Relaxed structures: CdGeP2

In CdGeP2, one Ge atom in 8 was replaced by V, Nb or Ta. All runs used one cell of 32 atoms, in which the atoms and the lattice relaxed.

V substituting for Ge in CdGeP2 (I-42d), 1 in 8, spin-polarized, relaxed in HSE06:
{"group": "I-4", "cell": {"a": 8.134, "c": 21.741}, "sites": [["Cd", "4e", 0, 0, 0.2511], ["Cd", "4f", 0, 0.5, 0.502], ["Cd", "8g", 0.2453, 0.2506, 0.6264], ["Ge", "2a", 0, 0, 0], ["Ge", "2b", 0, 0, 0.5], ["Ge", "2c", 0, 0.5, 0.25], ["Ge", "8g", 0.2455, 0.7463, 0.1239], ["P", "8g", 0.0133, 0.2354, 0.4384], ["P", "8g", 0.0143, 0.7333, 0.1879], ["P", "8g", 0.0174, 0.2316, 0.9369], ["P", "8g", 0.0265, 0.7278, 0.6874], ["V", "2d", 0, 0.5, 0.75]]}

V substituting for Ge in CdGeP2 (I-42d), 1 in 8, spin-polarized, relaxed in PBEsol:
{"group": "I-4", "cell": {"a": 8.068, "c": 21.678}, "sites": [["Cd", "4e", 0, 0, 0.2513], ["Cd", "4f", 0, 0.5, 0.5021], ["Cd", "8g", 0.2428, 0.2514, 0.627], ["Ge", "2a", 0, 0, 0], ["Ge", "2b", 0, 0, 0.5], ["Ge", "2c", 0, 0.5, 0.25], ["Ge", "8g", 0.2451, 0.7452, 0.124], ["P", "8g", 0.0097, 0.2376, 0.4383], ["P", "8g", 0.0114, 0.7355, 0.1879], ["P", "8g", 0.0157, 0.2337, 0.9366], ["P", "8g", 0.0263, 0.7284, 0.6887], ["V", "2d", 0, 0.5, 0.75]]}

V substituting for Ge in CdGeP2 (I-42d), 1 in 8, spin-polarized, relaxed in r2SCAN:
{"group": "I-4", "cell": {"a": 8.134, "c": 21.714}, "sites": [["Cd", "4e", 0, 0, 0.2512], ["Cd", "4f", 0, 0.5, 0.5022], ["Cd", "8g", 0.2445, 0.2507, 0.6265], ["Ge", "2a", 0, 0, 0], ["Ge", "2b", 0, 0, 0.5], ["Ge", "2c", 0, 0.5, 0.25], ["Ge", "8g", 0.2455, 0.7458, 0.1239], ["P", "8g", 0.0126, 0.2359, 0.4385], ["P", "8g", 0.0137, 0.7335, 0.1878], ["P", "8g", 0.0174, 0.2318, 0.9368], ["P", "8g", 0.0266, 0.7282, 0.6878], ["V", "2d", 0, 0.5, 0.75]]}

Nb substituting for Ge in CdGeP2 (I-42d), 1 in 8, spin-polarized, relaxed in HSE06:
{"group": "I-4", "cell": {"a": 8.147, "c": 21.905}, "sites": [["Cd", "4e", 0, 0, 0.2499], ["Cd", "4f", 0, 0.5, 0.5045], ["Cd", "8g", 0.2467, 0.2499, 0.6253], ["Ge", "2a", 0, 0, 0], ["Ge", "2b", 0, 0, 0.5], ["Ge", "2c", 0, 0.5, 0.25], ["Ge", "8g", 0.2421, 0.2574, 0.3774], ["Nb", "2d", 0, 0.5, 0.75], ["P", "8g", 0.0114, 0.2378, 0.4401], ["P", "8g", 0.0137, 0.7324, 0.1876], ["P", "8g", 0.0189, 0.2297, 0.9364], ["P", "8g", 0.0275, 0.7363, 0.6848]]}

Nb substituting for Ge in CdGeP2 (I-42d), 1 in 8, spin-polarized, relaxed in PBEsol:
{"group": "I-4", "cell": {"a": 8.079, "c": 21.865}, "sites": [["Cd", "4e", 0, 0, 0.2498], ["Cd", "4f", 0, 0.5, 0.5047], ["Cd", "8g", 0.245, 0.2508, 0.6259], ["Ge", "2a", 0, 0, 0], ["Ge", "2b", 0, 0, 0.5], ["Ge", "2c", 0, 0.5, 0.25], ["Ge", "8g", 0.2409, 0.258, 0.3774], ["Nb", "2d", 0, 0.5, 0.75], ["P", "8g", 0.0077, 0.24, 0.4401], ["P", "8g", 0.011, 0.7344, 0.1876], ["P", "8g", 0.0172, 0.2317, 0.9362], ["P", "8g", 0.0268, 0.7376, 0.6857]]}

Nb substituting for Ge in CdGeP2 (I-42d), 1 in 8, spin-polarized, relaxed in r2SCAN:
{"group": "I-4", "cell": {"a": 8.145, "c": 21.891}, "sites": [["Cd", "4e", 0, 0, 0.2499], ["Cd", "4f", 0, 0.5, 0.5048], ["Cd", "8g", 0.2462, 0.2499, 0.6253], ["Ge", "2a", 0, 0, 0], ["Ge", "2b", 0, 0, 0.5], ["Ge", "2c", 0, 0.5, 0.25], ["Ge", "8g", 0.2417, 0.2576, 0.3774], ["Nb", "2d", 0, 0.5, 0.75], ["P", "8g", 0.0109, 0.2383, 0.4402], ["P", "8g", 0.0131, 0.7326, 0.1876], ["P", "8g", 0.0189, 0.2298, 0.9363], ["P", "8g", 0.0273, 0.7369, 0.6849]]}

Ta substituting for Ge in CdGeP2 (I-42d), 1 in 8, spin-polarized, relaxed in HSE06:
{"group": "I-4", "cell": {"a": 8.149, "c": 21.89}, "sites": [["Cd", "4e", 0, 0, 0.2495], ["Cd", "4f", 0, 0.5, 0.5042], ["Cd", "8g", 0.2463, 0.2501, 0.6255], ["Ge", "2a", 0, 0, 0], ["Ge", "2b", 0, 0, 0.5], ["Ge", "2c", 0, 0.5, 0.25], ["Ge", "8g", 0.2422, 0.2573, 0.3774], ["P", "8g", 0.0111, 0.2375, 0.4399], ["P", "8g", 0.0137, 0.7322, 0.1875], ["P", "8g", 0.0189, 0.2299, 0.9364], ["P", "8g", 0.0277, 0.7363, 0.6854], ["Ta", "2d", 0, 0.5, 0.75]]}

Ta substituting for Ge in CdGeP2 (I-42d), 1 in 8, spin-polarized, relaxed in PBEsol:
{"group": "I-4", "cell": {"a": 8.081, "c": 21.852}, "sites": [["Cd", "4e", 0, 0, 0.2494], ["Cd", "4f", 0, 0.5, 0.5044], ["Cd", "8g", 0.2448, 0.2511, 0.626], ["Ge", "2a", 0, 0, 0], ["Ge", "2b", 0, 0, 0.5], ["Ge", "2c", 0, 0.5, 0.25], ["Ge", "8g", 0.2412, 0.2578, 0.3774], ["P", "8g", 0.0074, 0.2397, 0.4399], ["P", "8g", 0.0111, 0.7342, 0.1875], ["P", "8g", 0.017, 0.2319, 0.9362], ["P", "8g", 0.0268, 0.7374, 0.6862], ["Ta", "2d", 0, 0.5, 0.75]]}

Ta substituting for Ge in CdGeP2 (I-42d), 1 in 8, spin-polarized, relaxed in r2SCAN:
{"group": "I-4", "cell": {"a": 8.146, "c": 21.871}, "sites": [["Cd", "4e", 0, 0, 0.2495], ["Cd", "4f", 0, 0.5, 0.5044], ["Cd", "8g", 0.2459, 0.2502, 0.6255], ["Ge", "2a", 0, 0, 0], ["Ge", "2b", 0, 0, 0.5], ["Ge", "2c", 0, 0.5, 0.25], ["Ge", "8g", 0.2419, 0.2574, 0.3773], ["P", "8g", 0.0107, 0.2379, 0.44], ["P", "8g", 0.0132, 0.7324, 0.1875], ["P", "8g", 0.0188, 0.23, 0.9364], ["P", "8g", 0.0274, 0.7363, 0.6856], ["Ta", "2d", 0, 0.5, 0.75]]}
